Relaxed structures: BeZn4Te5

In BeZn4Te5, every Te atom was replaced by S or Se. Each began in the structure of BeZn4Te5, and the atoms and the lattice relaxed within its symmetry.

BeZn4Te5 (R3m), relaxed in PBEsol:
{"group": "R3m", "cell": {"a": 4.227, "c": 51.834}, "sites": [["Be", "3a", 0, 0, 0.5], ["Te", "3a", 0, 0, 0.0517], ["Te", "3a", 0, 0, 0.2487], ["Te", "3a", 0, 0, 0.4531], ["Te", "3a", 0, 0, 0.6502], ["Te", "3a", 0, 0, 0.8469], ["Zn", "3a", 0, 0, 0.1021], ["Zn", "3a", 0, 0, 0.2992], ["Zn", "3a", 0, 0, 0.7007], ["Zn", "3a", 0, 0, 0.8976]]}

BeZn4Te5 (R3m), relaxed in r2SCAN+D3(BJ)-ATM:
{"group": "R3m", "cell": {"a": 4.241, "c": 52.02}, "sites": [["Be", "3a", 0, 0, 0.5001], ["Te", "3a", 0, 0, 0.1529], ["Te", "3a", 0, 0, 0.3498], ["Te", "3a", 0, 0, 0.547], ["Te", "3a", 0, 0, 0.7513], ["Te", "3a", 0, 0, 0.9484], ["Zn", "3a", 0, 0, 0.1023], ["Zn", "3a", 0, 0, 0.2994], ["Zn", "3a", 0, 0, 0.7008], ["Zn", "3a", 0, 0, 0.898]]}

BeZn4Se5 (R3m), relaxed in PBEsol:
{"group": "R3m", "cell": {"a": 3.915, "c": 48.062}, "sites": [["Be", "3a", 0, 0, 0.4998], ["Se", "3a", 0, 0, 0.052], ["Se", "3a", 0, 0, 0.2485], ["Se", "3a", 0, 0, 0.4537], ["Se", "3a", 0, 0, 0.6502], ["Se", "3a", 0, 0, 0.8464], ["Zn", "3a", 0, 0, 0.1025], ["Zn", "3a", 0, 0, 0.299], ["Zn", "3a", 0, 0, 0.7008], ["Zn", "3a", 0, 0, 0.8971]]}

BeZn4Se5 (R3m), relaxed in r2SCAN+D3(BJ)-ATM:
{"group": "R3m", "cell": {"a": 3.922, "c": 48.161}, "sites": [["Be", "3a", 0, 0, 0.5003], ["Se", "3a", 0, 0, 0.1535], ["Se", "3a", 0, 0, 0.3497], ["Se", "3a", 0, 0, 0.5463], ["Se", "3a", 0, 0, 0.7515], ["Se", "3a", 0, 0, 0.948], ["Zn", "3a", 0, 0, 0.1028], ["Zn", "3a", 0, 0, 0.2992], ["Zn", "3a", 0, 0, 0.701], ["Zn", "3a", 0, 0, 0.8975]]}
